Relaxed structures: GeSi9

A uniaxial stress strained GeSi9 along [100]. Positive strain is tensile. Indices refer to the conventional cell of the ordered crystal (I-4m2). On the cubic axes of the simpler crystal in which Si and Ge aren't told apart, [100] is of the type <110>. The atoms and the rest of the lattice relaxed, so that the only stress is the imposed one.

GeSi9 (I-4m2), -1.6% uniaxial strain along [100], relaxed in PBEsol (VASP):
{"group": "Imm2", "cell": {"a": 3.8, "b": 3.866, "c": 27.383}, "sites": [["Ge", "2b", 0, 0.5, 0.7498], ["Si", "2a", 0, 0, 0.0996], ["Si", "2a", 0, 0, 0.3017], ["Si", "2a", 0, 0, 0.5002], ["Si", "2a", 0, 0, 0.6987], ["Si", "2a", 0, 0, 0.9009], ["Si", "2b", 0, 0.5, 0.1488], ["Si", "2b", 0, 0.5, 0.3507], ["Si", "2b", 0, 0.5, 0.5494], ["Si", "2b", 0, 0.5, 0.9501]]}

GeSi9 (I-4m2), -0.8% uniaxial strain along [100], relaxed in PBEsol (VASP):
{"group": "Imm2", "cell": {"a": 3.831, "b": 3.864, "c": 27.303}, "sites": [["Ge", "2a", 0, 0, 0.7499], ["Si", "2a", 0, 0, 0.1489], ["Si", "2a", 0, 0, 0.3508], ["Si", "2a", 0, 0, 0.5496], ["Si", "2a", 0, 0, 0.9502], ["Si", "2b", 0, 0.5, 0.0995], ["Si", "2b", 0, 0.5, 0.3016], ["Si", "2b", 0, 0.5, 0.5001], ["Si", "2b", 0, 0.5, 0.6986], ["Si", "2b", 0, 0.5, 0.9008]]}

GeSi9 (I-4m2), +0.8% uniaxial strain along [100], relaxed in PBEsol (VASP):
{"group": "Imm2", "cell": {"a": 3.86, "b": 3.893, "c": 27.139}, "sites": [["Ge", "2b", 0, 0.5, 0.7499], ["Si", "2a", 0, 0, 0.0995], ["Si", "2a", 0, 0, 0.3016], ["Si", "2a", 0, 0, 0.5001], ["Si", "2a", 0, 0, 0.6986], ["Si", "2a", 0, 0, 0.9008], ["Si", "2b", 0, 0.5, 0.1489], ["Si", "2b", 0, 0.5, 0.3509], ["Si", "2b", 0, 0.5, 0.5496], ["Si", "2b", 0, 0.5, 0.9502]]}

GeSi9 (I-4m2), +1.6% uniaxial strain along [100], relaxed in PBEsol (VASP):
{"group": "Imm2", "cell": {"a": 3.859, "b": 3.924, "c": 27.054}, "sites": [["Ge", "2a", 0, 0, 0.7498], ["Si", "2a", 0, 0, 0.1488], ["Si", "2a", 0, 0, 0.3508], ["Si", "2a", 0, 0, 0.5494], ["Si", "2a", 0, 0, 0.9501], ["Si", "2b", 0, 0.5, 0.0996], ["Si", "2b", 0, 0.5, 0.3017], ["Si", "2b", 0, 0.5, 0.5002], ["Si", "2b", 0, 0.5, 0.6987], ["Si", "2b", 0, 0.5, 0.9009]]}

GeSi9 (I-4m2), +1.6% uniaxial strain along [100], other dimensions held, relaxed in PBEsol (VASP):
{"group": "Imm2", "cell": {"a": 3.862, "b": 3.924, "c": 27.221}, "sites": [["Ge", "2b", 0, 0.5, 0.7498], ["Si", "2a", 0, 0, 0.0995], ["Si", "2a", 0, 0, 0.3017], ["Si", "2a", 0, 0, 0.5002], ["Si", "2a", 0, 0, 0.6987], ["Si", "2a", 0, 0, 0.9009], ["Si", "2b", 0, 0.5, 0.1488], ["Si", "2b", 0, 0.5, 0.3508], ["Si", "2b", 0, 0.5, 0.5495], ["Si", "2b", 0, 0.5, 0.9501]]}
